Relaxed structures: GeSi2C2Sn

Films of GeSi2C2Sn with (11-20) faces were cut to different thicknesses. Each has the bulk's composition, and bare surfaces. Indices refer to the conventional cell of the ordered crystal (P3m1). The in-plane lattice was held at the bulk's, and all atoms relaxed.

The (11-20) surface of GeSi2C2Sn (P3m1), 3.5 Å film, relaxed in r2SCAN (VASP):
12
Lattice="8.798 0 0 0 6.0624 0 0 0 14.7399" pbc="T T F"
Ge 5.919 0.932 5.942
C 3.202 4.888 6.5
Si 4.935 5.083 6.997
Si 7.986 1.243 7.136
C 0.041 2.829 7.067
Sn 2.113 3.212 7.12
Sn 2.113 0.181 7.62
Si 7.986 4.274 7.604
Si 4.935 2.052 7.743
C 0.041 5.86 7.673
C 3.202 1.856 8.24
Ge 5.919 3.964 8.798

The (11-20) surface of GeSi2C2Sn (P3m1), 5.2 Å film, relaxed in r2SCAN (VASP):
18
Lattice="8.798 0 0 0 6.0624 0 0 0 16.4797" pbc="T T F"
Ge 5.862 1.281 5.898
Sn 2.282 2.991 6.504
C 3.001 5.018 6.527
Si 4.756 5.282 6.561
Si 8.098 1.127 6.937
C 0.171 2.723 7.458
Si 5.001 1.688 8.24
C 3.16 1.947 8.24
Ge 5.811 3.95 8.24
Si 8.126 4.193 8.24
Sn 2.201 6.042 8.24
C 8.743 5.961 8.24
C 0.171 2.723 9.022
Si 8.098 1.127 9.542
Si 4.756 5.282 9.918
Sn 2.282 2.991 9.976
C 3.001 5.018 9.953
Ge 5.862 1.281 10.581

The (11-20) surface of GeSi2C2Sn (P3m1), 7.0 Å film, relaxed in r2SCAN (VASP):
24
Lattice="8.798 0 0 0 6.0624 0 0 0 18.2196" pbc="T T F"
Ge 5.927 1.3 5.83
Sn 2.181 2.916 6.253
Si 4.785 5.378 6.596
C 3.106 4.866 6.705
Si 8.068 1.243 7.107
C 0.092 2.834 7.055
Si 4.844 1.862 8.01
C 3.007 1.979 8.165
Ge 5.875 4.008 8.237
C 8.795 5.988 8.231
Si 8.285 4.035 8.275
Sn 2.223 6.03 8.265
Si 8.285 1.004 9.945
Ge 5.875 0.977 9.983
Sn 2.223 2.999 9.955
C 8.795 2.956 9.988
C 3.007 5.01 10.055
Si 4.844 4.893 10.21
Si 8.068 4.274 11.113
C 0.092 5.865 11.165
C 3.106 1.834 11.514
Si 4.785 2.347 11.624
Sn 2.181 5.947 11.967
Ge 5.927 4.331 12.39
